Relaxed structures: GaP

Films of GaP with (0001) faces were cut to different thicknesses. Each has the bulk's composition, and bare surfaces. The in-plane lattice was held at the bulk's, and all atoms relaxed.

The (0001) surface of GaP (R-3m), 6.4 Å film, relaxed in PBE (Quantum ESPRESSO):
4
Lattice="3.8812 0 0 -1.9406 3.3612 0 0 0 16.9461" pbc="T T F"
Ga 0 2.241 5.426
P 1.941 1.12 5.832
P 1.941 1.12 11.114
Ga 0 0 11.52

The (0001) surface of GaP (R-3m), 12.9 Å film, relaxed in PBE (Quantum ESPRESSO):
8
Lattice="3.8812 0 0 -1.9406 3.3612 0 0 0 23.3789" pbc="T T F"
Ga 0 2.241 6.451
P 1.941 1.12 7.302
P 1.941 1.12 9.592
Ga 0 0 10.434
Ga 0 0 12.945
P 0 2.241 13.786
P 0 2.241 16.077
Ga 1.941 1.12 16.928

The (0001) surface of GaP (R-3m), 19.3 Å film, relaxed in PBE (Quantum ESPRESSO):
12
Lattice="3.8812 0 0 -1.9406 3.3612 0 0 0 29.8116" pbc="T T F"
Ga 0 2.241 6.44
P 1.941 1.12 7.312
P 1.941 1.12 9.57
Ga 0 0 10.432
Ga 0 0 12.929
P 0 2.241 13.792
P 0 2.241 16.019
Ga 1.941 1.12 16.883
Ga 1.941 1.12 19.38
P 0 0 20.242
P 0 0 22.499
Ga 0 2.241 23.371
